Relaxed structures: SrCa4Mg

The outermost plane of Ca on both faces of a (110) film of SrCa4Mg was replaced by Cd, Ba or La. The film has 18 atoms in its cell. They relaxed, at the in-plane lattice that an earlier step gave it.

A (110) film of SrCa4Mg, about 8 Å thick (on the ordered crystal's own axes), relaxed in PBEsol (our DFT code):
18
Lattice="14.574 0 0 0 5.6734 0 0 0 18.6694" pbc="T T F"
Sr 0 2.837 6.341
Ca 2.838 0 6.618
Mg 7.287 0 6.628
Ca 11.736 0 6.618
Ca 5.368 2.837 6.599
Ca 9.206 2.837 6.599
Sr 0 0 9.335
Ca 5.365 0 9.335
Ca 9.209 0 9.335
Ca 2.754 2.837 9.335
Mg 7.287 2.837 9.335
Ca 11.82 2.837 9.335
Mg 7.287 0 12.041
Ca 2.838 0 12.052
Ca 11.736 0 12.052
Ca 5.368 2.837 12.07
Ca 9.206 2.837 12.07
Sr 0 2.837 12.328

A (110) film of SrCa4Mg, about 8 Å thick (on the ordered crystal's own axes), relaxed in r2SCAN (our DFT code):
18
Lattice="14.574 0 0 0 5.6734 0 0 0 18.6694" pbc="T T F"
Sr 0 2.837 6.213
Ca 2.843 0 6.524
Ca 11.731 0 6.524
Ca 5.375 2.837 6.522
Ca 9.199 2.837 6.522
Mg 7.287 0 6.583
Sr 0 0 9.335
Ca 5.361 0 9.335
Ca 9.213 0 9.335
Ca 2.749 2.837 9.335
Mg 7.287 2.837 9.335
Ca 11.825 2.837 9.335
Ca 2.843 0 12.146
Mg 7.287 0 12.086
Ca 11.731 0 12.146
Ca 5.375 2.837 12.147
Ca 9.199 2.837 12.147
Sr 0 2.837 12.456

A (110) film of SrCa4Mg, about 8 Å thick (on the ordered crystal's own axes), relaxed in AM05 (SIESTA):
18
Lattice="14.574 0 0 0 5.6734 0 0 0 18.6694" pbc="T T F"
Sr 0 2.837 6.374
Ca 2.797 0 6.651
Mg 7.287 0 6.652
Ca 11.777 0 6.651
Ca 5.315 2.837 6.674
Ca 9.259 2.837 6.674
Sr 0 0 9.335
Ca 5.302 0 9.335
Ca 9.272 0 9.335
Ca 2.668 2.837 9.335
Mg 7.287 2.837 9.335
Ca 11.907 2.837 9.335
Ca 2.797 0 12.018
Mg 7.287 0 12.018
Ca 11.777 0 12.018
Ca 5.315 2.837 11.996
Ca 9.259 2.837 11.996
Sr 0 2.837 12.295

A (110) film of SrCa4Mg, about 8 Å thick (on the ordered crystal's own axes), with Cd for the outermost Ca, relaxed in PBEsol (our DFT code):
18
Lattice="14.574 0 0 0 5.6734 0 0 0 18.9855" pbc="T T F"
Sr 0 2.837 6.652
Mg 7.287 0 7.037
Cd 2.632 0 7.506
Cd 11.942 0 7.506
Cd 5.167 2.837 7.485
Cd 9.407 2.837 7.485
Sr 0 0 9.493
Ca 5.151 0 9.493
Ca 9.424 0 9.493
Ca 2.68 2.837 9.493
Mg 7.287 2.837 9.493
Ca 11.894 2.837 9.493
Cd 2.632 0 11.48
Cd 11.942 0 11.48
Cd 5.167 2.837 11.5
Cd 9.407 2.837 11.5
Mg 7.287 0 11.948
Sr 0 2.837 12.333

A (110) film of SrCa4Mg, about 8 Å thick (on the ordered crystal's own axes), with Cd for the outermost Ca, relaxed in r2SCAN (our DFT code):
18
Lattice="14.574 0 0 0 5.6734 0 0 0 18.9855" pbc="T T F"
Sr 0 2.837 6.582
Mg 7.287 0 6.993
Cd 2.634 0 7.449
Cd 11.94 0 7.449
Cd 5.221 2.837 7.426
Cd 9.353 2.837 7.426
Sr 0 0 9.493
Ca 5.167 0 9.493
Ca 9.407 0 9.493
Ca 2.729 2.837 9.493
Mg 7.287 2.837 9.493
Ca 11.845 2.837 9.493
Cd 2.634 0 11.537
Cd 11.94 0 11.537
Cd 5.221 2.837 11.559
Cd 9.353 2.837 11.559
Mg 7.287 0 11.992
Sr 0 2.837 12.404

A (110) film of SrCa4Mg, about 8 Å thick (on the ordered crystal's own axes), with Cd for the outermost Ca, relaxed in AM05 (SIESTA):
18
Lattice="14.574 0 0 0 5.6734 0 0 0 18.9855" pbc="T T F"
Sr 0 2.837 6.635
Mg 7.287 0 7.078
Cd 2.674 0 7.502
Cd 11.9 0 7.502
Cd 4.972 2.837 7.567
Cd 9.602 2.837 7.567
Sr 0 0 9.493
Ca 5.129 0 9.493
Ca 9.445 0 9.493
Ca 2.498 2.837 9.493
Mg 7.287 2.837 9.493
Ca 12.076 2.837 9.493
Cd 4.972 2.837 11.418
Cd 9.602 2.837 11.418
Cd 2.674 0 11.484
Cd 11.9 0 11.484
Mg 7.287 0 11.908
Sr 0 2.837 12.351

A (110) film of SrCa4Mg, about 8 Å thick (on the ordered crystal's own axes), with Ba for the outermost Ca, relaxed in PBEsol (our DFT code):
18
Lattice="14.574 0 0 0 5.6734 0 0 0 18.9855" pbc="T T F"
Ba 2.677 0 6.236
Ba 11.897 0 6.236
Ba 5.338 2.837 6.435
Ba 9.236 2.837 6.435
Sr 0 2.837 6.58
Mg 7.287 0 6.816
Sr 0 0 9.493
Ca 5.315 0 9.493
Ca 9.259 0 9.493
Ca 2.76 2.837 9.493
Mg 7.287 2.837 9.493
Ca 11.814 2.837 9.493
Mg 7.287 0 12.169
Sr 0 2.837 12.406
Ba 5.338 2.837 12.551
Ba 9.236 2.837 12.551
Ba 2.677 0 12.75
Ba 11.897 0 12.75

A (110) film of SrCa4Mg, about 8 Å thick (on the ordered crystal's own axes), with Ba for the outermost Ca, relaxed in r2SCAN (our DFT code):
18
Lattice="14.574 0 0 0 5.6734 0 0 0 18.9855" pbc="T T F"
Ba 2.696 0 6.046
Ba 11.878 0 6.046
Ba 5.319 2.837 6.34
Ba 9.255 2.837 6.34
Sr 0 2.837 6.455
Mg 7.287 0 6.804
Sr 0 0 9.493
Ca 5.299 0 9.493
Ca 9.275 0 9.493
Ca 2.743 2.837 9.493
Mg 7.287 2.837 9.493
Ca 11.831 2.837 9.493
Mg 7.287 0 12.181
Sr 0 2.837 12.53
Ba 5.319 2.837 12.646
Ba 9.255 2.837 12.646
Ba 2.696 0 12.939
Ba 11.878 0 12.939

A (110) film of SrCa4Mg, about 8 Å thick (on the ordered crystal's own axes), with Ba for the outermost Ca, relaxed in AM05 (SIESTA):
18
Lattice="14.574 0 0 0 5.6734 0 0 0 18.9855" pbc="T T F"
Ba 2.557 0 6.33
Ba 12.017 0 6.33
Ba 5.282 2.837 6.529
Ba 9.292 2.837 6.529
Mg 7.287 0 6.727
Sr 0 2.837 6.73
Sr 0 0 9.493
Ca 5.307 0 9.493
Ca 9.267 0 9.493
Ca 2.757 2.837 9.493
Mg 7.287 2.837 9.493
Ca 11.817 2.837 9.493
Mg 7.287 0 12.258
Sr 0 2.837 12.255
Ba 5.282 2.837 12.456
Ba 9.292 2.837 12.456
Ba 2.557 0 12.655
Ba 12.017 0 12.655

A (110) film of SrCa4Mg, about 8 Å thick (on the ordered crystal's own axes), with La for the outermost Ca, relaxed in PBEsol (our DFT code):
18
Lattice="14.574 0 0 0 5.6734 0 0 0 18.9855" pbc="T T F"
Mg 7.287 0 6.632
Sr 0 2.837 6.584
La 5.571 2.837 6.727
La 9.003 2.837 6.727
La 3.016 0 7.255
La 11.558 0 7.255
Sr 0 0 9.493
Ca 5.609 0 9.493
Ca 8.965 0 9.493
Ca 2.956 2.837 9.493
Mg 7.287 2.837 9.493
Ca 11.618 2.837 9.493
La 3.016 0 11.731
La 11.558 0 11.731
La 5.571 2.837 12.258
La 9.003 2.837 12.258
Mg 7.287 0 12.354
Sr 0 2.837 12.402

A (110) film of SrCa4Mg, about 8 Å thick (on the ordered crystal's own axes), with La for the outermost Ca, relaxed in r2SCAN (our DFT code):
18
Lattice="14.574 0 0 0 5.6734 0 0 0 18.9855" pbc="T T F"
Sr 0 2.837 6.416
Mg 7.287 0 6.61
La 5.605 2.837 6.627
La 8.969 2.837 6.627
La 3.032 0 7.138
La 11.542 0 7.138
Sr 0 0 9.493
Ca 5.582 0 9.493
Ca 8.992 0 9.493
Ca 2.959 2.837 9.493
Mg 7.287 2.837 9.493
Ca 11.615 2.837 9.493
La 3.032 0 11.847
La 11.542 0 11.847
Mg 7.287 0 12.376
La 5.605 2.837 12.358
La 8.969 2.837 12.358
Sr 0 2.837 12.569

A (110) film of SrCa4Mg, about 8 Å thick (on the ordered crystal's own axes), with La for the outermost Ca, relaxed in AM05 (SIESTA):
18
Lattice="14.574 0 0 0 5.6734 0 0 0 18.9855" pbc="T T F"
Mg 7.287 0 6.629
Sr 0 2.837 6.631
La 5.509 2.837 6.731
La 9.065 2.837 6.731
La 2.974 0 7.245
La 11.6 0 7.245
Sr 0 0 9.493
Ca 5.584 0 9.493
Ca 8.99 0 9.493
Ca 2.926 2.837 9.493
Mg 7.287 2.837 9.493
Ca 11.648 2.837 9.493
La 2.974 0 11.74
La 11.6 0 11.74
La 5.509 2.837 12.254
La 9.065 2.837 12.254
Mg 7.287 0 12.356
Sr 0 2.837 12.354
